Relaxed structures: AuAg4

In AuAg4, every Ag atom was replaced by Li, Cd or Hg. Each began in the structure of AuAg4, and the atoms and the lattice relaxed within its symmetry.

AuAg4 (I4/m), relaxed in PBEsol (our DFT code):
{"group": "I4/m", "cell": {"a": 6.403, "c": 4.075}, "sites": [["Ag", "8h", 0.1004, 0.6998, 0.5], ["Au", "2a", 0, 0, 0]]}

AuAg4 (I4/m), relaxed in BEEF-vdW (VASP):
{"group": "I4/m", "cell": {"a": 6.64, "c": 4.213}, "sites": [["Ag", "8h", 0.1005, 0.6997, 0.5], ["Au", "2a", 0, 0, 0]]}

AuAg4 (I4/m), relaxed in r2SCAN+SOC (our DFT code):
{"group": "I4/m", "cell": {"a": 6.473, "c": 4.12}, "sites": [["Ag", "8h", 0.1006, 0.6999, 0.5], ["Au", "2a", 0, 0, 0]]}

AuAg4 (I4/m), relaxed in HSE06 (our DFT code):
{"group": "I4/m", "cell": {"a": 6.5, "c": 4.184}, "sites": [["Ag", "8h", 0.1009, 0.7005, 0.5], ["Au", "2a", 0, 0, 0]]}

AuLi4 (I4/m), relaxed in PBEsol (our DFT code):
{"group": "I4/m", "cell": {"a": 6.194, "c": 4.081}, "sites": [["Au", "2a", 0, 0, 0], ["Li", "8h", 0.1087, 0.7126, 0.5]]}

AuLi4 (I4/m), relaxed in BEEF-vdW (VASP):
{"group": "I4/m", "cell": {"a": 6.27, "c": 4.133}, "sites": [["Au", "2a", 0, 0, 0], ["Li", "8h", 0.1083, 0.709, 0.5]]}

AuLi4 (I4/m), relaxed in r2SCAN+SOC (our DFT code):
{"group": "I4/m", "cell": {"a": 6.201, "c": 4.11}, "sites": [["Au", "2a", 0, 0, 0], ["Li", "8h", 0.11, 0.7142, 0.5]]}

AuLi4 (I4/m), relaxed in LDA (SIESTA):
{"group": "I4/m", "cell": {"a": 6.023, "c": 3.992}, "sites": [["Au", "2a", 0, 0, 0], ["Li", "8h", 0.1075, 0.7115, 0.5]]}

AuCd4 (I4/m), relaxed in PBEsol (our DFT code):
{"group": "I4/m", "cell": {"a": 6.79, "c": 4.213}, "sites": [["Au", "2a", 0, 0, 0], ["Cd", "8h", 0.1014, 0.7028, 0.5]]}

AuCd4 (I4/m), relaxed in BEEF-vdW (VASP):
{"group": "I4/m", "cell": {"a": 7.098, "c": 4.397}, "sites": [["Au", "2a", 0, 0, 0], ["Cd", "8h", 0.1016, 0.7035, 0.5]]}

AuCd4 (I4/m), relaxed in r2SCAN+SOC (our DFT code):
{"group": "I4/m", "cell": {"a": 6.849, "c": 4.253}, "sites": [["Au", "2a", 0, 0, 0], ["Cd", "8h", 0.1016, 0.703, 0.5]]}

AuCd4 (I4/m), relaxed in LDA (SIESTA):
{"group": "I4/m", "cell": {"a": 6.616, "c": 4.162}, "sites": [["Au", "2a", 0, 0, 0], ["Cd", "8h", 0.1022, 0.702, 0.5]]}

AuHg4 (I4/m), unstable to distortion according to a learned potential, relaxed in PBEsol (our DFT code) (doubtful: it relaxed to a cell whose proportions differ from the given one's by over 8%):
{"group": "I4/m", "cell": {"a": 6.52, "c": 5.158}, "sites": [["Au", "2a", 0, 0, 0], ["Hg", "8h", 0.1166, 0.7014, 0.5]]}

AuHg4 (I4/m), unstable to distortion according to a learned potential, relaxed in BEEF-vdW (VASP):
{"group": "I4/m", "cell": {"a": 6.962, "c": 5.962}, "sites": [["Au", "2a", 0, 0, 0], ["Hg", "8h", 0.1322, 0.2977, 0.5]]}

AuHg4 (I4/m), unstable to distortion according to a learned potential, relaxed in r2SCAN+SOC (our DFT code):
{"group": "I4/m", "cell": {"a": 6.401, "c": 5.762}, "sites": [["Au", "2a", 0, 0, 0], ["Hg", "8h", 0.118, 0.2984, 0.5]]}

AuHg4 (I4/m), unstable to distortion according to a learned potential, relaxed in HSE06 (our DFT code):
{"group": "I4/m", "cell": {"a": 6.638, "c": 5.435}, "sites": [["Au", "2a", 0, 0, 0], ["Hg", "8h", 0.1216, 0.2989, 0.5]]}

AuCd4 (I4/m), held on the lattice of AuAg4, relaxed in r2SCAN (our DFT code):
{"group": "I4/m", "cell": {"a": 6.478, "c": 4.13}, "sites": [["Au", "2a", 0, 0, 0], ["Cd", "8h", 0.1014, 0.701, 0.5]]}

AuCd4 (I4/m), held on the lattice of AuAg4, relaxed in PBEsol (our DFT code):
{"group": "I4/m", "cell": {"a": 6.403, "c": 4.075}, "sites": [["Au", "2a", 0, 0, 0], ["Cd", "8h", 0.1012, 0.7008, 0.5]]}

AuCd4 (I4/m), held on the lattice of AuAg4, relaxed in BEEF-vdW (VASP):
{"group": "I4/m", "cell": {"a": 6.64, "c": 4.213}, "sites": [["Au", "2a", 0, 0, 0], ["Cd", "8h", 0.1014, 0.7011, 0.5]]}

AuCd4 (I4/m), held on the lattice of AuAg4, relaxed in r2SCAN+SOC (our DFT code):
{"group": "I4/m", "cell": {"a": 6.473, "c": 4.12}, "sites": [["Au", "2a", 0, 0, 0], ["Cd", "8h", 0.1015, 0.7011, 0.5]]}

AuCd4 (I4/m), held on the lattice of AuAg4, relaxed in LDA (SIESTA):
{"group": "I4/m", "cell": {"a": 6.318, "c": 4.037}, "sites": [["Au", "2a", 0, 0, 0], ["Cd", "8h", 0.101, 0.7007, 0.5]]}
